Relaxed structures from a DFT study of interstitial As in PbTiO3 (P4mm)

They can include metastable forms and reference structures, such as a clean host or a free molecule. Learned potentials proposed many of the starting structures, and made any amorphous part.

A periodic cell (AsO69Pb23Ti23, charge +5), relaxed in r2SCAN:
116
Lattice="-11.5269 3.8423 0 0 -11.5269 4.4826 -3.8423 7.6846 8.9651" pbc="T T T"
O -5.811 0.022 1.624
O -3.866 -1.839 1.661
O -9.664 0.001 1.656
O -3.838 1.857 1.669
O -7.687 1.997 1.66
O -1.738 0.009 1.838
O -11.532 2.108 1.842
O -9.794 3.846 1.836
Ti -2.076 -2.05 2.128
Ti -9.629 -1.944 2.097
Ti -5.82 -1.9 2.097
Ti -9.474 1.786 2.134
Ti -5.765 1.926 2.117
Ti -2.054 2.068 2.157
As -11.529 3.845 2.268
O -9.617 -5.788 3.866
O -5.754 -5.793 3.863
O -1.878 -5.798 3.86
O -9.649 -1.962 3.86
O -2.012 -1.993 3.88
O -5.815 -1.927 3.861
O -9.534 1.852 3.886
O -5.771 1.914 3.873
O -2.001 1.991 3.906
O -9.523 5.832 3.902
Pb -7.566 -7.667 4.45
Pb -3.855 -7.625 4.507
Pb -7.63 -3.789 4.528
Pb -11.518 -3.73 4.469
Pb -11.531 0.009 4.535
Pb -3.878 -0.014 4.549
Pb -7.668 3.828 4.539
Pb -3.871 -3.852 4.578
Pb -7.66 -0.027 4.582
Pb -3.876 3.876 4.58
Pb -11.533 3.833 4.925
O -5.717 -7.693 6.122
O -11.523 -1.911 6.136
O -11.532 1.961 6.1
O -13.421 3.833 6.089
O -9.646 3.842 6.089
O -11.532 5.719 6.081
O -1.865 -7.674 6.165
O -7.664 -5.835 6.159
O -3.813 -5.774 6.16
O -5.778 -3.861 6.166
O -9.654 -3.841 6.165
O -1.908 -3.834 6.174
O -7.705 -1.95 6.169
O -3.863 -1.918 6.187
O -9.621 0.006 6.191
O -5.787 -0.015 6.182
O -7.686 1.943 6.189
O -3.852 1.899 6.171
O -5.754 3.826 6.173
O -7.689 5.746 6.181
O -13.429 7.682 6.172
O -11.525 -5.941 6.335
Ti -5.714 -5.775 6.621
Ti -1.897 -5.731 6.628
Ti -9.451 -5.626 6.633
Ti -1.987 -1.968 6.616
Ti -9.618 -1.897 6.632
Ti -5.789 -1.93 6.644
Ti -9.555 1.88 6.608
Ti -5.767 1.904 6.623
Ti -5.785 5.721 6.626
Ti -13.509 5.807 6.577
Ti -9.563 5.825 6.576
O -13.492 5.79 8.337
O -9.606 5.821 8.342
O -5.738 -5.78 8.38
O -13.438 -1.907 8.385
O -9.617 -1.92 8.389
O -5.776 -1.947 8.404
O -13.472 1.906 8.372
O -9.582 1.942 8.367
O -5.734 1.943 8.386
O -5.745 5.781 8.387
O -13.452 9.64 8.365
Pb -3.858 3.758 8.934
Pb -7.779 7.703 8.944
Pb -11.519 -3.823 9.008
Pb -3.841 -3.846 9.005
Pb -11.517 0.005 9.04
Pb -7.691 0 9.035
Pb -3.852 -0.023 9.023
Pb -11.529 3.848 9.02
Pb -7.731 3.806 8.991
Pb -11.512 7.654 8.97
Pb -7.646 -3.821 9.054
O -11.518 -1.9 10.629
O -7.694 -1.933 10.643
O -9.592 0.017 10.633
O -5.767 -0.001 10.632
O -11.509 1.936 10.62
O -3.846 1.908 10.592
O -7.669 1.956 10.62
O -13.453 3.845 10.609
O -5.715 3.847 10.625
O -9.603 3.872 10.609
O -11.558 5.783 10.602
O -3.838 -5.736 10.707
O -5.733 -3.855 10.704
O -9.628 -3.836 10.654
O -3.842 -1.964 10.696
O -13.48 0.007 10.689
Ti -13.404 -1.937 11.085
Ti -9.608 -1.896 11.066
Ti -5.799 -1.891 11.078
Ti -9.584 1.942 11.059
Ti -5.754 1.9 11.06
Ti -13.397 1.96 11.064
Pb -3.82 -3.793 12.612
O -9.608 -1.901 12.836
O -5.738 -1.943 12.842

A periodic cell (AsO69Pb23Ti23, atomic moments summing to 0.7 μB), relaxed in r2SCAN:
116
Lattice="-11.5269 3.8423 0 0 -11.5269 4.4826 -3.8423 7.6846 8.9651" pbc="T T T"
O -9.593 3.811 1.378
O -3.823 -1.907 1.627
O -5.736 0.031 1.641
O -1.892 0.018 1.645
O -9.594 0.055 1.588
O -7.65 1.94 1.638
O -11.53 1.931 1.652
O -3.819 1.947 1.651
Ti -5.735 -1.887 2.042
Ti -9.602 -1.839 2.045
Ti -9.59 2.001 2.041
Ti -1.915 -1.91 2.052
Ti -5.731 1.941 2.062
Ti -1.889 1.946 2.057
O -5.681 -5.752 3.843
O -1.966 -5.701 3.843
O -5.717 -1.863 3.814
O -1.936 -1.897 3.836
O -9.603 -1.703 3.79
O -5.736 1.94 3.844
O -1.845 1.898 3.824
O -9.594 2.053 3.81
O -9.59 -5.769 3.911
As -9.617 5.29 4.007
Pb -11.602 -3.714 4.397
Pb -7.574 -3.728 4.39
Pb -7.646 -7.703 4.477
Pb -3.834 -7.641 4.55
Pb -7.701 0.011 4.542
Pb -3.821 -3.833 4.558
Pb -11.513 0.014 4.551
Pb -3.892 -0.001 4.581
Pb -11.826 3.657 4.58
Pb -7.408 3.652 4.585
Pb -3.792 3.821 4.611
O -9.593 -3.662 5.592
O -11.527 -5.701 5.972
O -7.656 -5.718 5.965
O -5.764 -7.664 6.124
O -1.923 -7.648 6.138
Ti -9.592 -5.607 6.092
O -5.763 -3.821 6.13
O -11.547 -1.893 6.101
O -7.658 -1.893 6.099
O -9.603 0.016 6.082
O -3.844 -5.741 6.154
O -1.942 -3.837 6.185
O -3.843 -1.924 6.178
O -5.734 -0.007 6.168
O -11.553 1.898 6.218
O -7.657 1.888 6.21
O -3.835 1.902 6.179
O -13.488 3.819 6.234
O -5.717 3.816 6.221
O -13.487 7.665 6.213
O -7.652 5.764 6.339
O -9.593 3.806 6.405
O -11.558 5.758 6.367
Ti -9.602 -1.894 6.503
Ti -1.926 -5.758 6.617
Ti -5.772 -5.747 6.562
Ti -5.76 -1.929 6.619
Ti -1.957 -1.961 6.698
Ti -9.61 1.94 6.661
Ti -5.723 1.877 6.681
Ti -9.603 5.731 6.709
Ti -13.429 5.755 6.706
Ti -5.782 5.762 6.678
O -9.578 -4.614 7.748
O -5.833 -5.794 8.325
O -9.611 -1.896 8.268
O -13.438 -1.941 8.385
O -5.78 -1.944 8.382
O -9.615 1.824 8.423
O -5.736 1.872 8.434
O -5.73 5.745 8.44
O -13.466 9.572 8.354
O -13.481 1.883 8.453
O -13.488 5.754 8.471
O -9.593 5.783 8.5
Pb -7.706 -0.016 9.042
Pb -7.7 3.859 9.02
Pb -3.829 3.869 9.029
Pb -11.508 7.707 9.021
Pb -7.67 7.71 9.019
Pb -3.854 7.663 8.963
Pb -3.841 -3.86 9.103
Pb -11.577 -3.778 9.108
Pb -7.604 -3.777 9.103
Pb -11.5 -0.009 9.069
Pb -3.84 0 9.095
Pb -11.517 3.86 9.074
O -3.847 -5.776 10.631
O -9.599 -0.023 10.639
O -7.682 1.912 10.587
O -3.851 1.937 10.636
O -9.599 3.843 10.619
O -5.777 3.853 10.61
O -11.513 5.788 10.616
O -9.605 -3.847 10.688
O -5.717 -3.843 10.723
O -11.527 -1.914 10.674
O -7.68 -1.917 10.66
O -3.835 -1.912 10.68
O -13.466 0.003 10.667
O -5.759 0.001 10.657
O -11.527 1.909 10.658
O -13.437 3.849 10.685
Ti -5.778 1.951 11.04
Ti -13.464 -1.918 11.092
Ti -9.593 -1.946 11.118
Ti -5.758 -1.903 11.12
Ti -13.438 1.937 11.096
Ti -9.581 1.915 11.054
O -9.567 -1.93 12.877
O -5.809 -1.888 12.869

A periodic cell (AsO69Pb23Ti23, charge +2, atomic moments summing to 0.7 μB), relaxed in r2SCAN:
116
Lattice="-11.5269 3.8423 0 0 -11.5269 4.4826 -3.8423 7.6846 8.9651" pbc="T T T"
O -3.854 -1.929 1.674
O -9.592 -0.005 1.671
O -5.746 0.002 1.652
O -7.681 1.906 1.668
O -3.851 1.941 1.671
As -11.526 3.835 1.686
O -1.99 -0.004 1.847
O -9.552 3.839 1.843
O -11.531 1.857 1.857
Ti -9.613 -1.93 2.109
Ti -5.784 -1.917 2.124
Ti -5.767 1.914 2.127
Ti -2.034 -2.021 2.22
Ti -9.508 1.811 2.207
Ti -2.023 2.018 2.206
O -9.645 -5.802 3.77
O -5.782 -5.787 3.876
O -1.905 -5.79 3.886
O -9.62 -1.953 3.87
O -5.78 -1.936 3.885
O -5.771 1.905 3.881
O -9.536 5.837 3.948
O -2.01 -2.001 3.968
O -9.527 1.838 3.955
O -1.998 1.988 3.953
Pb -7.685 -7.678 4.543
Pb -3.87 -7.654 4.544
Pb -11.528 -3.842 4.545
Pb -3.867 -3.857 4.608
Pb -7.652 -3.816 4.554
Pb -11.533 -0.014 4.589
Pb -7.661 -0.021 4.597
Pb -3.861 -0.009 4.603
Pb -7.697 3.814 4.569
Pb -3.868 3.841 4.56
Pb -11.534 3.841 4.725
O -5.782 -7.693 6.142
O -5.778 3.831 6.146
O -7.689 5.77 6.149
O -13.447 7.685 6.145
O -1.93 -7.685 6.155
O -7.678 -5.763 6.154
O -3.846 -5.784 6.178
O -5.774 -3.855 6.184
O -1.926 -3.86 6.195
O -9.589 -3.84 6.155
O -11.525 -1.945 6.151
O -7.684 -1.933 6.163
O -3.857 -1.939 6.2
O -9.607 -0.012 6.183
O -5.757 -0.006 6.189
O -11.529 1.912 6.178
O -7.677 1.907 6.181
O -3.855 1.932 6.181
O -13.463 3.844 6.186
O -9.596 3.845 6.177
O -11.525 5.777 6.18
O -11.525 -5.707 6.324
Ti -5.801 5.735 6.521
Ti -5.755 -5.783 6.629
Ti -1.91 -5.762 6.624
Ti -9.605 -1.908 6.617
Ti -5.773 -1.923 6.641
Ti -1.934 -1.931 6.619
Ti -9.589 1.911 6.607
Ti -5.765 1.92 6.631
Ti -13.47 5.786 6.61
Ti -9.591 5.795 6.6
Ti -9.504 -5.665 6.681
O -5.707 5.824 8.287
O -13.496 9.664 8.282
O -5.784 -5.79 8.386
O -13.428 -1.944 8.381
O -9.608 -1.926 8.373
O -5.783 -1.911 8.4
O -13.443 1.925 8.379
O -9.58 1.93 8.37
O -5.757 1.956 8.39
O -13.471 5.811 8.369
O -9.585 5.803 8.367
Pb -3.837 -3.831 8.916
Pb -11.503 -3.845 9.042
Pb -7.682 -3.809 9.036
Pb -11.503 0.007 9.013
Pb -7.712 0.033 9.028
Pb -3.842 0.034 9.002
Pb -7.71 3.823 9.032
Pb -11.496 3.871 9.013
Pb -3.849 3.856 9.033
Pb -11.497 7.662 9.016
Pb -7.68 7.679 9.032
O -3.839 -1.909 10.546
O -13.444 0.005 10.549
O -3.844 -5.756 10.568
O -5.76 -3.833 10.567
O -11.512 -1.92 10.617
O -7.697 -1.895 10.624
O -9.614 0.012 10.629
O -5.762 0.025 10.604
O -11.51 1.941 10.588
O -7.687 1.931 10.634
O -3.844 1.942 10.628
O -5.781 3.84 10.646
O -13.44 3.866 10.582
O -9.608 3.852 10.619
O -11.525 5.777 10.617
O -9.594 -3.823 10.657
Ti -13.411 -1.95 10.999
Ti -5.795 -1.87 10.986
Ti -13.403 1.966 10.966
Ti -9.605 -1.905 11.09
Ti -9.601 1.928 11.076
Ti -5.76 1.916 11.091
Pb -3.838 -3.825 12.434
O -5.705 -1.96 12.753
O -9.607 -1.904 12.854

A periodic cell (AsO69Pb23Ti23, charge +4, atomic moments summing to 0.9 μB), relaxed in r2SCAN:
116
Lattice="-11.5269 3.8423 0 0 -11.5269 4.4826 -3.8423 7.6846 8.9651" pbc="T T T"
Pb -0.035 -0.016 0.061
O -3.814 -1.898 1.623
O -9.614 0.026 1.627
O -5.766 0.02 1.607
O -7.694 1.919 1.636
O -1.917 0.031 1.659
O -3.87 1.948 1.656
O -11.516 1.962 1.671
O -9.561 3.868 1.707
Ti -9.666 -1.853 2.001
Ti -5.698 -1.864 1.999
Ti -1.904 -1.914 2.109
Ti -9.596 1.911 2.118
Ti -5.793 1.9 2.11
Ti -1.97 1.927 2.132
Pb -7.699 -3.827 3.172
O -9.559 -5.711 3.793
O -5.812 -5.709 3.784
O -9.55 -1.964 3.761
O -5.802 -1.967 3.76
O -1.925 -5.753 3.877
O -1.94 -1.969 3.877
O -9.57 1.857 3.88
O -5.81 1.851 3.87
O -1.974 1.885 3.893
O -9.711 5.671 3.991
Pb -7.699 -7.711 4.481
Pb -3.838 -7.713 4.519
Pb -11.588 -3.861 4.487
Pb -3.807 -3.854 4.484
Pb -11.546 0.01 4.543
Pb -7.688 0.019 4.492
Pb -3.817 0.003 4.561
Pb -11.558 3.803 4.619
Pb -7.696 3.81 4.609
Pb -3.837 3.798 4.616
As -7.693 -3.864 5.835
O -1.96 -7.677 6.119
O -1.9 -3.883 6.127
O -7.688 1.895 6.149
O -5.831 -7.672 6.177
O -11.528 -5.688 6.192
O -3.874 -5.712 6.18
O -11.515 -1.995 6.182
O -3.863 -2.024 6.188
O -9.549 -0.047 6.189
O -5.825 -0.048 6.196
O -11.516 1.863 6.19
O -3.869 1.854 6.176
O -13.478 3.784 6.195
O -9.62 3.808 6.211
O -5.77 3.817 6.21
O -11.561 5.714 6.217
O -7.694 5.75 6.184
O -13.471 7.652 6.211
O -7.698 -5.614 6.337
O -9.454 -3.857 6.318
O -5.932 -3.864 6.31
O -7.69 -2.108 6.322
Ti -1.932 -5.787 6.617
Ti -1.908 -1.978 6.637
Ti -9.586 1.909 6.638
Ti -5.781 1.922 6.633
Ti -9.624 5.743 6.62
Ti -5.754 5.753 6.616
Ti -9.741 -5.877 6.727
Ti -5.665 -5.892 6.712
Ti -9.725 -1.835 6.715
Ti -5.658 -1.835 6.712
Ti -13.477 5.734 6.65
O -13.463 -1.956 8.369
O -13.458 1.869 8.394
O -9.587 1.898 8.396
O -5.781 1.911 8.389
O -13.473 5.741 8.41
O -9.613 5.75 8.383
O -5.73 5.783 8.383
O -13.438 9.654 8.395
O -5.691 -5.86 8.459
O -9.701 -1.875 8.46
O -5.704 -1.866 8.459
Pb -11.516 3.855 8.813
Pb -11.559 -0.02 9.045
Pb -7.663 -0.01 9.042
Pb -3.851 0.018 9.034
Pb -7.652 3.855 8.999
Pb -3.878 3.889 9.008
Pb -11.526 7.716 8.979
Pb -7.653 7.719 8.995
Pb -11.575 -3.873 9.105
Pb -3.865 -3.895 9.056
Pb -7.701 -3.861 9.207
O -3.862 -1.924 10.636
O -13.465 -0.031 10.63
O -9.611 -0.013 10.625
O -11.533 1.944 10.593
O -7.668 1.933 10.608
O -3.866 1.929 10.61
O -13.424 3.837 10.581
O -9.63 3.846 10.566
O -5.757 3.861 10.627
O -11.527 5.744 10.56
O -3.845 -5.78 10.674
O -9.626 -3.859 10.665
O -5.774 -3.85 10.659
O -11.554 -1.932 10.667
O -7.696 -1.936 10.657
O -5.769 0.011 10.656
Ti -13.516 1.855 11
Ti -9.553 1.869 10.988
Ti -13.463 -1.942 11.115
Ti -9.636 -1.918 11.076
Ti -5.771 -1.901 11.072
Ti -5.766 1.935 11.071
O -9.651 -1.871 12.842
O -5.753 -1.866 12.847

A periodic cell (AsO36Pb12Ti12, charge +5), relaxed in HSE06:
61
Lattice="7.6846 -3.8423 4.4826 3.8423 7.6846 -4.4826 -3.8423 7.6846 4.4826" pbc="T T T"
O 3.835 5.948 -2.567
Ti 5.918 5.631 -2.325
As 3.838 7.676 -2.137
O 1.879 1.885 -0.613
O 1.791 5.65 -0.568
O 5.875 5.628 -0.599
O 1.805 9.718 -0.556
Pb 7.634 3.81 0.025
Pb 3.862 3.87 0.055
Pb -0.012 7.673 0.082
Pb 7.665 7.727 0.061
Pb 3.892 11.501 0.054
Pb 3.848 7.672 0.49
O 5.809 0.027 1.632
O 3.827 5.782 1.604
O 1.966 7.686 1.612
O 5.728 7.658 1.61
O 3.84 9.582 1.587
O 3.839 1.84 1.709
O 7.682 1.975 1.687
O 1.877 3.843 1.748
O 5.712 3.819 1.686
O 7.678 5.709 1.707
O 0 5.804 1.723
O -0.002 9.567 1.697
O 1.886 11.529 1.679
O 1.721 -0.001 1.904
O -0.002 1.726 1.928
O 9.794 3.845 1.916
Ti 1.86 5.742 2.143
Ti 5.783 5.679 2.135
Ti 1.859 9.634 2.103
Ti 5.799 9.638 2.112
Ti 9.456 1.782 2.193
Ti 5.762 1.91 2.153
Ti 2.073 2.055 2.207
Ti 9.462 5.905 2.207
O 5.823 -1.919 3.843
O 1.928 9.617 3.827
O 5.802 9.643 3.832
O 5.801 1.87 3.877
O 2.026 1.987 3.933
O -1.958 5.804 3.897
O 1.923 5.82 3.866
O 5.784 5.759 3.855
Pb 7.639 0.055 4.526
Pb 0.084 7.703 4.493
Pb 3.819 7.655 4.527
Pb 7.648 7.662 4.493
Pb 3.889 3.876 4.557
O 5.818 -0.001 6.209
O 3.851 1.899 6.218
O 5.691 3.839 6.249
O 1.948 3.861 6.214
O 0.011 5.834 6.16
O 3.859 5.754 6.201
O 5.814 7.689 6.172
Ti 1.929 5.83 6.599
Ti 5.802 5.777 6.625
Ti 5.794 1.921 6.657
Pb 3.86 3.919 8.208

A periodic cell (AsO36Pb12Ti12, charge +4, net moment 1 μB), relaxed in HSE06:
61
Lattice="7.6846 -3.8423 4.4826 3.8423 7.6846 -4.4826 -3.8423 7.6846 4.4826" pbc="T T T"
O 3.841 5.769 -2.887
Ti 5.806 5.8 -2.425
Pb 3.761 3.824 -1.271
O 1.978 1.982 -0.774
O 1.979 5.722 -0.747
O 5.69 5.699 -0.703
O 1.945 9.5 -0.568
Pb 11.469 3.847 0.023
Pb 7.639 3.877 0.02
Pb -0.031 3.774 0.072
Pb 3.845 7.611 0.085
Pb -0.001 7.65 0.099
Pb 3.824 11.505 0.113
Pb 7.691 7.648 0.155
As 3.825 3.818 1.408
O 9.612 3.874 1.602
O 0.001 9.58 1.631
O 1.87 11.515 1.635
O 1.964 0.03 1.68
O 5.693 0.019 1.699
O 0.005 1.944 1.741
O 7.626 1.981 1.683
O 0.003 5.658 1.738
O 1.94 7.614 1.724
O 3.831 9.586 1.698
O 7.634 5.671 1.787
O 5.674 7.622 1.832
O 3.821 2.07 1.869
O 2.077 3.811 1.886
O 5.562 3.818 1.882
O 3.817 5.559 1.887
Ti 9.556 1.998 2.017
Ti 1.959 9.554 2.065
Ti 5.847 1.781 2.25
Ti 9.599 5.729 2.193
Ti 5.71 9.602 2.175
Ti 1.786 1.788 2.272
Ti 1.779 5.831 2.277
Ti 5.845 5.834 2.315
O 5.748 -1.91 3.841
O 1.842 9.663 3.785
O -1.912 5.772 3.871
O 5.715 9.669 3.907
O 1.809 1.749 3.989
O 5.849 1.735 3.972
O 5.811 5.778 4.037
O 1.79 5.857 3.99
Pb 7.709 7.73 4.419
Pb -0.043 7.727 4.497
Pb 3.811 7.676 4.566
Pb 3.78 3.758 4.726
O 5.74 3.776 6.137
O 3.796 5.759 6.115
O 5.769 7.707 6.088
O 5.707 -0.064 6.221
O 3.801 1.857 6.214
O 1.903 3.818 6.188
O -0.017 5.734 6.157
Ti 5.699 5.693 6.463
Ti 5.745 1.862 6.63
Ti 1.871 5.75 6.592

A periodic cell (AsO36Pb12Ti12, charge +3), relaxed in HSE06:
61
Lattice="7.6846 -3.8423 4.4826 3.8423 7.6846 -4.4826 -3.8423 7.6846 4.4826" pbc="T T T"
Pb 3.89 7.557 -4.353
O 3.853 5.56 -2.503
Ti 1.844 5.804 -2.146
Ti 5.861 5.796 -2.108
O 1.869 9.683 -0.734
O 1.836 1.679 -0.431
O 5.834 5.765 -0.393
O 1.818 5.865 -0.436
Pb 0.005 7.761 0.045
Pb 3.817 11.547 0.045
Pb 0.027 3.816 0.114
Pb 7.755 3.77 0.109
Pb 3.834 7.689 0.094
Pb 3.822 3.747 0.271
As 0.023 11.461 1.434
O 5.753 7.705 1.532
O 3.831 5.729 1.645
O 7.734 5.704 1.557
O 0.025 1.863 1.688
O 9.658 3.747 1.745
O 1.925 3.803 1.721
O 5.791 3.757 1.652
O 0.028 5.748 1.669
O 1.911 7.701 1.732
O 3.803 9.674 1.688
O 5.758 -0.091 1.776
O 3.843 1.838 1.762
O 7.75 1.784 1.759
O 1.875 -0.089 1.865
Ti 5.752 5.696 1.944
Ti 9.672 5.709 2.029
O 0.025 9.686 2.001
Ti 5.747 9.659 1.977
O -1.737 11.461 2.026
O 1.765 11.475 2.033
Ti 1.912 5.748 2.12
Ti 1.895 1.898 2.176
Ti 5.8 1.855 2.151
Ti -1.999 9.454 2.337
Ti 2.035 9.456 2.333
Pb 7.665 7.683 3.232
O -1.952 5.693 3.74
O 5.888 5.821 3.674
O 5.855 9.557 3.696
O 5.847 -2.087 3.924
O 5.845 1.944 3.873
O 1.864 1.985 3.907
O 1.931 5.78 3.852
O 2.081 9.362 4.054
Pb 3.901 0.039 4.424
Pb 3.844 3.847 4.5
Pb 3.882 7.589 4.604
Pb 0.035 7.606 4.681
O 5.803 -0.02 6.027
O 3.878 1.96 5.987
O 1.951 3.865 6.056
O 5.844 3.867 6.15
O -0.02 5.654 6.304
O 3.896 5.753 6.251
Ti 5.847 1.948 6.499
Ti 1.957 5.698 6.689

A periodic cell (AsO36Pb12Ti12, charge +2, net moment 1 μB), relaxed in HSE06:
61
Lattice="7.6846 -3.8423 4.4826 3.8423 7.6846 -4.4826 -3.8423 7.6846 4.4826" pbc="T T T"
As 3.856 7.676 -2.765
O 3.847 5.703 -2.557
Ti 5.864 5.647 -2.218
O 1.877 1.891 -0.691
O 1.828 5.633 -0.498
O 5.873 5.635 -0.501
O 1.824 9.699 -0.501
Pb 0.012 3.784 0.145
Pb 0.011 7.687 0.119
Pb 7.688 7.677 0.111
Pb 3.842 11.522 0.101
Pb -0.006 11.602 0.107
Pb 3.881 3.848 0.17
Pb 7.715 3.816 0.157
Pb 3.819 7.649 0.279
O 5.739 0.023 1.641
O 7.679 1.884 1.72
O 0.005 5.735 1.707
O 7.692 5.76 1.725
O 1.896 7.681 1.727
O 5.776 7.666 1.676
O 0.008 9.637 1.692
O 3.827 9.6 1.673
O 1.939 11.532 1.718
O 3.845 1.928 1.756
O 1.924 3.838 1.783
O 5.785 3.827 1.752
O 3.841 5.744 1.755
O 1.966 0.003 1.908
O 0.003 1.96 1.902
O 9.543 3.824 1.914
Ti 5.747 9.591 2.034
Ti 5.776 1.912 2.188
Ti 5.775 5.747 2.178
Ti 1.893 5.771 2.189
Ti 1.901 9.613 2.155
Ti 9.504 1.821 2.271
Ti 2.016 2.016 2.29
Ti 9.502 5.852 2.271
O 5.827 -1.964 3.77
O -1.985 5.847 3.802
O 5.847 9.682 3.764
O 5.809 1.862 3.909
O 1.881 5.816 3.913
O 5.815 5.805 3.899
O 1.912 9.63 3.878
O 1.98 1.966 4.006
Pb 3.872 3.873 4.508
Pb -0.049 7.722 4.595
Pb 3.807 7.693 4.56
O 3.858 1.929 6.095
O 1.918 3.86 6.082
O 5.78 3.856 6.1
O 3.845 5.791 6.069
O 5.756 7.704 6.147
O 5.747 -0.012 6.201
O -0.014 5.769 6.158
Ti 1.9 5.817 6.524
Ti 5.813 5.806 6.544
Ti 5.801 1.91 6.558
Pb 3.821 3.869 7.99

A periodic cell (AsO36Pb12Ti12, charge +1), relaxed in HSE06:
61
Lattice="7.6846 -3.8423 4.4826 3.8423 7.6846 -4.4826 -3.8423 7.6846 4.4826" pbc="T T T"
O 3.845 5.641 -2.65
As 3.85 7.685 -2.62
Ti 5.853 5.662 -2.256
O 1.894 1.905 -0.697
O 1.865 5.676 -0.556
O 1.872 9.652 -0.551
O 5.827 5.694 -0.539
Pb 0.01 3.802 0.135
Pb 0.028 7.679 0.125
Pb 7.668 7.682 0.118
Pb 3.843 11.503 0.117
Pb 0.004 11.586 0.116
Pb 7.705 3.825 0.155
Pb 3.873 3.871 0.171
Pb 3.826 7.652 0.284
O 5.727 0.009 1.653
O 7.669 1.861 1.691
O 3.852 1.964 1.735
O 5.804 3.837 1.742
O 1.935 3.85 1.748
O -0.002 5.718 1.699
O 7.685 5.773 1.708
O 5.805 7.676 1.741
O 0.009 9.647 1.687
O 3.831 9.62 1.741
O 1.945 11.523 1.716
O 2.046 0.013 1.823
O 0.003 2.044 1.799
O 9.476 3.818 1.814
O 3.843 5.718 1.829
O 1.856 7.678 1.79
Ti 5.757 9.599 2.085
Ti 9.519 1.828 2.211
Ti 5.771 1.918 2.171
Ti 2.002 2.012 2.244
Ti 1.893 5.765 2.216
Ti 5.773 5.753 2.207
Ti 9.513 5.845 2.22
Ti 1.904 9.61 2.187
O 5.828 -1.964 3.785
O -1.972 5.837 3.812
O 5.863 9.693 3.813
O 5.799 1.882 3.892
O 1.854 5.776 3.938
O 5.836 5.778 3.927
O 1.885 9.645 3.909
O 1.945 1.949 3.961
Pb 3.864 3.854 4.548
Pb -0.046 7.716 4.607
Pb 3.803 7.683 4.569
O 3.841 5.798 6.049
O 3.853 1.928 6.086
O 1.914 3.845 6.084
O 5.806 3.849 6.083
O 5.739 7.687 6.122
O 5.723 0.001 6.183
O -0.003 5.736 6.165
Ti 1.911 5.791 6.536
Ti 5.807 5.789 6.535
Ti 5.789 1.918 6.566
Pb 3.842 3.879 8.174

A periodic cell (AsO36Pb12Ti12, net moment 1 μB), relaxed in HSE06:
61
Lattice="7.6846 -3.8423 4.4826 3.8423 7.6846 -4.4826 -3.8423 7.6846 4.4826" pbc="T T T"
Pb 3.823 7.649 -4.459
O 3.837 5.754 -2.844
Ti 5.754 5.855 -2.409
O 1.913 5.943 -0.741
O 5.766 5.962 -0.678
O 2.011 9.477 -0.614
O 1.935 1.93 -0.538
As 5.759 9.172 -0.457
Pb 3.951 3.953 -0.014
Pb 7.671 3.835 0.112
Pb 3.577 7.518 0.178
Pb 7.897 7.485 0.153
Pb -0.049 7.675 0.192
Pb 0.009 11.489 0.187
Pb 3.784 11.535 0.245
O 1.924 3.996 1.13
O 1.921 -0.047 1.411
O -0.001 1.947 1.521
O 3.846 1.955 1.509
O 7.665 1.923 1.644
Ti 1.923 2.064 1.642
O 5.767 3.863 1.64
O 9.631 3.861 1.585
O 5.752 -0.012 1.675
O -0.019 5.698 1.708
O 7.712 5.724 1.733
O -0.007 9.575 1.743
O 3.832 5.714 1.756
O 1.861 7.617 1.758
O 1.885 11.501 1.791
O 5.778 7.628 1.936
O 3.804 9.548 1.909
Ti 9.591 1.943 2.02
Ti 5.721 1.94 2.059
Ti 9.66 5.717 2.142
Ti 1.89 5.697 2.175
Ti 5.767 5.763 2.227
Ti 1.946 9.609 2.242
Ti 5.769 9.528 2.279
O 1.949 3.071 3.26
O 5.685 1.935 3.792
O 5.709 -1.895 3.864
O 1.909 5.711 3.905
O -1.861 5.625 3.972
O 5.77 5.655 3.957
O 1.922 9.582 3.964
O 5.744 9.573 4.039
Pb 7.629 0.129 4.455
Pb 0.053 7.625 4.539
Pb 3.833 7.658 4.624
Pb 3.921 3.854 4.723
O 5.778 -0.034 6.21
O 3.857 5.747 6.238
O 0.007 5.758 6.175
O 5.762 7.66 6.216
O 1.908 3.812 6.286
O 5.8 3.814 6.317
O 3.872 1.903 6.405
Ti 1.918 5.726 6.615
Ti 5.748 1.868 6.738
Ti 5.785 5.756 6.689

A periodic cell (AsO36Pb12Ti12, charge -1), relaxed in HSE06:
61
Lattice="7.6846 -3.8423 4.4826 3.8423 7.6846 -4.4826 -3.8423 7.6846 4.4826" pbc="T T T"
Pb 3.827 7.661 -4.45
O 3.843 5.739 -2.83
Ti 5.76 5.86 -2.408
O 1.85 5.952 -0.781
O 5.78 5.949 -0.673
O 1.929 1.891 -0.552
O 2.016 9.468 -0.631
Pb 3.954 3.966 -0.048
Pb 7.685 3.868 0.095
Pb 7.829 7.568 0.1
Pb -0.009 7.639 0.213
Pb 3.638 7.574 0.16
Pb 0.015 11.474 0.21
Pb 3.77 11.468 0.252
O 1.926 4 1.014
O 1.918 -0.032 1.479
O -0.012 1.973 1.48
O 3.845 1.984 1.492
O 7.659 1.925 1.606
O 5.777 3.872 1.614
O 9.642 3.863 1.556
O 5.749 -0.009 1.688
Ti 1.911 2.114 1.652
O -0.001 5.664 1.741
O 7.715 5.705 1.739
O -0.011 9.559 1.747
O 3.829 5.677 1.809
O 1.85 7.588 1.783
O 5.788 7.632 1.842
O 1.885 11.466 1.811
Ti 5.716 1.946 2.021
Ti 9.576 1.938 1.998
O 3.785 9.505 1.989
Ti 9.638 5.736 2.119
Ti 1.915 5.654 2.223
Ti 5.775 5.753 2.213
Ti -1.922 5.691 2.303
Ti 5.776 9.53 2.279
Ti 1.937 9.57 2.277
O 1.928 3.266 3.163
O 5.677 1.96 3.762
O 5.743 -1.934 3.854
O 5.791 5.671 3.94
As 1.899 1.677 4.047
O -1.839 5.629 4.028
O 1.92 5.785 3.96
O 5.761 9.542 4.037
O 1.888 9.556 4
Pb 7.6 0.128 4.438
Pb 0.045 7.612 4.557
Pb 3.82 7.625 4.615
Pb 3.931 3.762 4.702
O 5.771 -0.025 6.244
O 3.861 5.728 6.23
O 0.007 5.753 6.198
O 5.761 7.643 6.218
O 1.898 3.794 6.318
O 5.814 3.784 6.316
O 3.897 1.897 6.481
Ti 1.922 5.709 6.612
Ti 5.775 5.73 6.68
